Relaxed structures: WAl5

In WAl5, one Al atom in 40 (site 1 of 3) was replaced by Zn, Ge or Pb. All runs used one cell of 48 atoms, in which the atoms and the lattice relaxed.

WAl5 (P6322), relaxed in r2SCAN+SOC:
{"group": "P6_322", "cell": {"a": 4.868, "c": 8.834}, "sites": [["Al", "2b", 0, 0, 0.25], ["Al", "2d", "1/3", "2/3", 0.75], ["Al", "6g", 0, 0.3373, 0.5], ["W", "2c", "1/3", "2/3", 0.25]]}

Zn substituting for Al (site 1 of 3) in WAl5 (P6322), 1 in 40, relaxed in r2SCAN:
{"group": "P312", "cell": {"a": 9.735, "c": 8.832}, "sites": [["Al", "1b", 0, 0, 0.5], ["Al", "1c", "1/3", "2/3", 0], ["Al", "1f", "2/3", "1/3", 0.5], ["Al", "3j", 0.0002, 0.5001, 0], ["Al", "3j", 0.3307, 0.1653, 0], ["Al", "3k", 0.1662, 0.3325, 0.5], ["Al", "3k", 0.5001, 0.0003, 0.5], ["Al", "6l", 0.0001, 0.3314, 0.7502], ["Al", "6l", 0.0003, 0.1671, 0.2478], ["Al", "6l", 0.168, 0.5001, 0.2503], ["Al", "6l", 0.4992, 0.1681, 0.2494], ["W", "1d", "1/3", "2/3", 0.5], ["W", "1e", "2/3", "1/3", 0], ["W", "3j", 0.1691, 0.3381, 0], ["W", "3k", 0.3337, 0.1668, 0.5], ["Zn", "1a", 0, 0, 0]]}

Zn substituting for Al (site 1 of 3) in WAl5 (P6322), 1 in 40, relaxed in PBEsol:
{"group": "P312", "cell": {"a": 9.748, "c": 8.828}, "sites": [["Al", "1a", 0, 0, 0], ["Al", "1d", "1/3", "2/3", 0.5], ["Al", "1e", "2/3", "1/3", 0], ["Al", "3j", 0.1662, 0.3323, 0], ["Al", "3j", 0.5002, 0.0003, 0], ["Al", "3k", 0.0002, 0.5001, 0.5], ["Al", "3k", 0.3303, 0.1651, 0.5], ["Al", "6l", 0.0001, 0.331, 0.2502], ["Al", "6l", 0.0002, 0.1674, 0.7476], ["Al", "6l", 0.1685, 0.4999, 0.7504], ["Al", "6l", 0.4991, 0.1686, 0.7493], ["W", "1c", "1/3", "2/3", 0], ["W", "1f", "2/3", "1/3", 0.5], ["W", "3j", 0.3336, 0.1668, 0], ["W", "3k", 0.169, 0.338, 0.5], ["Zn", "1b", 0, 0, 0.5]]}

Zn substituting for Al (site 1 of 3) in WAl5 (P6322), 1 in 40, relaxed in r2SCAN+SOC:
{"group": "P312", "cell": {"a": 9.735, "c": 8.833}, "sites": [["Al", "1b", 0, 0, 0.5], ["Al", "1c", "1/3", "2/3", 0], ["Al", "1f", "2/3", "1/3", 0.5], ["Al", "3j", 0.0002, 0.5001, 0], ["Al", "3j", 0.3306, 0.1653, 0], ["Al", "3k", 0.1662, 0.3325, 0.5], ["Al", "3k", 0.5001, 0.0003, 0.5], ["Al", "6l", 0.0001, 0.3313, 0.7502], ["Al", "6l", 0.0003, 0.1672, 0.2479], ["Al", "6l", 0.1681, 0.5001, 0.2503], ["Al", "6l", 0.4992, 0.1682, 0.2494], ["W", "1d", "1/3", "2/3", 0.5], ["W", "1e", "2/3", "1/3", 0], ["W", "3j", 0.169, 0.3381, 0], ["W", "3k", 0.3337, 0.1668, 0.5], ["Zn", "1a", 0, 0, 0]]}

Ge substituting for Al (site 1 of 3) in WAl5 (P6322), 1 in 40, relaxed in r2SCAN:
{"group": "P312", "cell": {"a": 9.746, "c": 8.829}, "sites": [["Al", "1b", 0, 0, 0.5], ["Al", "1c", "1/3", "2/3", 0], ["Al", "1f", "2/3", "1/3", 0.5], ["Al", "3j", 0.0006, 0.5003, 0], ["Al", "3j", 0.3381, 0.169, 0], ["Al", "3k", 0.0006, 0.5003, 0.5], ["Al", "3k", 0.1668, 0.3336, 0.5], ["Al", "6l", 0.1692, 0.4997, 0.2497], ["Al", "6l", 0.1702, 0.0008, 0.2508], ["Al", "6l", 0.3311, 0.0003, 0.7502], ["Al", "6l", 0.5009, 0.1689, 0.2505], ["Ge", "1a", 0, 0, 0], ["W", "1d", "1/3", "2/3", 0.5], ["W", "1e", "2/3", "1/3", 0], ["W", "3j", 0.1652, 0.3304, 0], ["W", "3k", 0.3333, 0.1667, 0.5]]}

Ge substituting for Al (site 1 of 3) in WAl5 (P6322), 1 in 40, relaxed in PBEsol:
{"group": "P312", "cell": {"a": 9.758, "c": 8.827}, "sites": [["Al", "1a", 0, 0, 0], ["Al", "1c", "1/3", "2/3", 0], ["Al", "1f", "2/3", "1/3", 0.5], ["Al", "3j", 0.3335, 0.1668, 0], ["Al", "3j", 0.5003, 0.0006, 0], ["Al", "3k", 0.1689, 0.3379, 0.5], ["Al", "3k", 0.5003, 0.0005, 0.5], ["Al", "6l", 0.0003, 0.3306, 0.7498], ["Al", "6l", 0.001, 0.1707, 0.2494], ["Al", "6l", 0.1693, 0.5009, 0.2494], ["Al", "6l", 0.4998, 0.1696, 0.2503], ["Ge", "1b", 0, 0, 0.5], ["W", "1d", "1/3", "2/3", 0.5], ["W", "1e", "2/3", "1/3", 0], ["W", "3j", 0.1666, 0.3332, 0], ["W", "3k", 0.3307, 0.1654, 0.5]]}

Ge substituting for Al (site 1 of 3) in WAl5 (P6322), 1 in 40, relaxed in r2SCAN+SOC:
{"group": "P312", "cell": {"a": 9.745, "c": 8.83}, "sites": [["Al", "1b", 0, 0, 0.5], ["Al", "1c", "1/3", "2/3", 0], ["Al", "1f", "2/3", "1/3", 0.5], ["Al", "3j", 0.0006, 0.5003, 0], ["Al", "3j", 0.3381, 0.169, 0], ["Al", "3k", 0.0006, 0.5003, 0.5], ["Al", "3k", 0.1668, 0.3336, 0.5], ["Al", "6l", 0.1692, 0.4997, 0.2497], ["Al", "6l", 0.1702, 0.0008, 0.2508], ["Al", "6l", 0.331, 0.0003, 0.7502], ["Al", "6l", 0.5009, 0.1689, 0.2505], ["Ge", "1a", 0, 0, 0], ["W", "1d", "1/3", "2/3", 0.5], ["W", "1e", "2/3", "1/3", 0], ["W", "3j", 0.1652, 0.3304, 0], ["W", "3k", 0.3333, 0.1667, 0.5]]}

Pb substituting for Al (site 1 of 3) in WAl5 (P6322), 1 in 40, relaxed in r2SCAN:
{"group": "P312", "cell": {"a": 9.811, "c": 8.859}, "sites": [["Al", "1a", 0, 0, 0], ["Al", "1d", "1/3", "2/3", 0.5], ["Al", "1e", "2/3", "1/3", 0], ["Al", "3j", 0.0001, 0.5001, 0], ["Al", "3j", 0.1684, 0.3368, 0], ["Al", "3k", 0.0019, 0.501, 0.5], ["Al", "3k", 0.345, 0.1725, 0.5], ["Al", "6l", 0.0012, 0.1776, 0.7565], ["Al", "6l", 0.1695, 0.5028, 0.7501], ["Al", "6l", 0.3295, 0.0004, 0.2503], ["Al", "6l", 0.5027, 0.169, 0.7511], ["Pb", "1b", 0, 0, 0.5], ["W", "1c", "1/3", "2/3", 0], ["W", "1f", "2/3", "1/3", 0.5], ["W", "3j", 0.3352, 0.1676, 0], ["W", "3k", 0.1702, 0.3405, 0.5]]}

Pb substituting for Al (site 1 of 3) in WAl5 (P6322), 1 in 40, relaxed in PBEsol:
{"group": "P312", "cell": {"a": 9.824, "c": 8.856}, "sites": [["Al", "1a", 0, 0, 0], ["Al", "1d", "1/3", "2/3", 0.5], ["Al", "1e", "2/3", "1/3", 0], ["Al", "3j", 0.0001, 0.5, 0], ["Al", "3j", 0.1683, 0.3367, 0], ["Al", "3k", 0.002, 0.501, 0.5], ["Al", "3k", 0.3448, 0.1724, 0.5], ["Al", "6l", 0.0008, 0.1778, 0.7563], ["Al", "6l", 0.1699, 0.5027, 0.7502], ["Al", "6l", 0.329, 0.0004, 0.2503], ["Al", "6l", 0.5027, 0.1694, 0.7511], ["Pb", "1b", 0, 0, 0.5], ["W", "1c", "1/3", "2/3", 0], ["W", "1f", "2/3", "1/3", 0.5], ["W", "3j", 0.3352, 0.1676, 0], ["W", "3k", 0.1703, 0.3407, 0.5]]}

Pb substituting for Al (site 1 of 3) in WAl5 (P6322), 1 in 40, relaxed in r2SCAN+SOC:
{"group": "P312", "cell": {"a": 9.809, "c": 8.86}, "sites": [["Al", "1a", 0, 0, 0], ["Al", "1d", "1/3", "2/3", 0.5], ["Al", "1e", "2/3", "1/3", 0], ["Al", "3j", 0.0002, 0.5001, 0], ["Al", "3j", 0.1684, 0.3367, 0], ["Al", "3k", 0.0019, 0.5009, 0.5], ["Al", "3k", 0.3449, 0.1725, 0.5], ["Al", "6l", 0.0011, 0.1775, 0.7564], ["Al", "6l", 0.1696, 0.5028, 0.7501], ["Al", "6l", 0.3295, 0.0004, 0.2503], ["Al", "6l", 0.5027, 0.1691, 0.751], ["Pb", "1b", 0, 0, 0.5], ["W", "1c", "1/3", "2/3", 0], ["W", "1f", "2/3", "1/3", 0.5], ["W", "3j", 0.3352, 0.1676, 0], ["W", "3k", 0.1701, 0.3401, 0.5]]}
